Computed properties of Rh3Ni2 (R-3m)

This crystal was modelled from Rh3Pd2 (R-3m) by replacing Pd by Ni.

We optimised the atoms and lattice with plane-wave r2SCAN in VASP, keeping the symmetry. For comparison we relaxed it with PBEsol (VASP) and the machine-learned potential SevenNet-l3i5.

Computing times, on virtual CPUs of a shared Intel Xeon server
Method | k-points | One run
r2SCAN (VASP) | 16×16×16 | 7.2 min on 16 CPUs
PBEsol (VASP) | 16×16×16 | 3.3 min on 8 CPUs
SevenNet-l3i5 | n/a | under 1 s on 1 CPU
One run is the wall time to compute the 5-atom cell from scratch, at fixed geometry with those k-points, plus any analysis of its bands, orbitals and charges, which differs between methods.

r2SCAN tends to overstate a metal's moments. The density of states is a broadened average over interpolated bands, and can be 20% or more from the value at the Fermi level itself. Bulk Rh3Ni2 was computed with parallel spins. At its relaxed geometry under PBEsol, one antiparallel start ends within 15 meV per magnetic atom, so the true order is left open. That test may not hold for r2SCAN, which finds much larger moments.

The crystal is trigonal (R-3m). Its primitive cell in POSCAR format:
Rh3Ni2
1.0
-1.3204 2.287 0
1.3204 2.287 0
-1.3204 -0.7623 -10.5349
Rh Ni
3 2
Direct
0 0 0
0.4039 0.1922 0.7883
0.5961 0.8078 0.2117
0.1972 0.6057 0.4085
0.8028 0.3943 0.5915

At 0 K, SevenNet-l3i5 finds no imaginary vibration in a supercell of 80 atoms. In r2SCAN it is unstable against its elements.

Property | r2SCAN | PBEsol | SevenNet-l3i5
Formation energy (eV/atom) | 0.059 | 0.064 | 0.040
Spin moment per atom (μB) | 0.50 | 0.24 | n/a
Volume per atom (Å³) | 12.73 | 12.43 | 13.16
Bulk modulus (GPa) | n/a | n/a | 260
Density of states at E_F (states/eV per atom) | 1.32 | 1.65 | n/a

It has no band gap in r2SCAN, and the states at the Fermi level are mainly Rh d and Ni d.